Tetragonal Ta5Os from first principles

This crystal was derived from Ta5Fe (P4/mmm) by replacing Fe by Os.

How was it computed?
Structure relaxed by r2SCAN in the program VASP. Relaxed separately: PBEsol (VASP) and the machine-learned potential MACE-MPA-0.

Computing times, on virtual CPUs of a shared Intel Xeon server
Method | k-points | One run
r2SCAN (VASP) | 11×11×4 | 2.7 min on 6 CPUs
PBEsol (VASP) | 11×11×4 | 3 min on 1 CPU
r2SCAN-L (VASP) | 11×11×4 | 49 s on 12 CPUs
LAK (VASP) | 11×11×4 | 4.4 min on 2 CPUs
MACE-MPA-0 | n/a | under 1 s on 1 CPU
One run is the wall time to compute the 6-atom cell from scratch, at fixed geometry with those k-points, plus any analysis of its bands, orbitals and charges, which differs between methods.

The density of states is a broadened average over interpolated bands, and can be 20% or more from the value at the Fermi level itself.

Where are the atoms?
The crystal is tetragonal (P4/mmm). Its primitive cell in extended XYZ format, in Å:
6
Lattice="3.2251 0 0 0 3.2251 0 0 0 9.9781" pbc="T T T"
Os 1.613 1.613 4.989
Ta 0 0 0
Ta 0 0 3.402
Ta 0 0 6.576
Ta 1.613 1.613 1.693
Ta 1.613 1.613 8.285

What does the calculation predict?
Property | r2SCAN | PBEsol | MACE-MPA-0
Formation energy (eV/atom) | −0.210 | −0.175 | −0.185
Volume per atom (Å³) | 17.30 | 16.93 | 17.48
Bulk modulus (GPa) | 234 | 243 | 263
Density of states at E_F (states/eV per atom) | 0.67 | 0.68 | n/a
Shear modulus (GPa) | 88 | 96 | 73
Debye temperature from elasticity (K) | 289 | 301 | 265
Highest phonon at Γ (cm⁻¹) | n/a | 192 | 176

It has no band gap in r2SCAN, and the states at the Fermi level are mainly Ta d.

What is known of its stability?
At 0 K, PBEsol finds no imaginary vibration at the zone centre.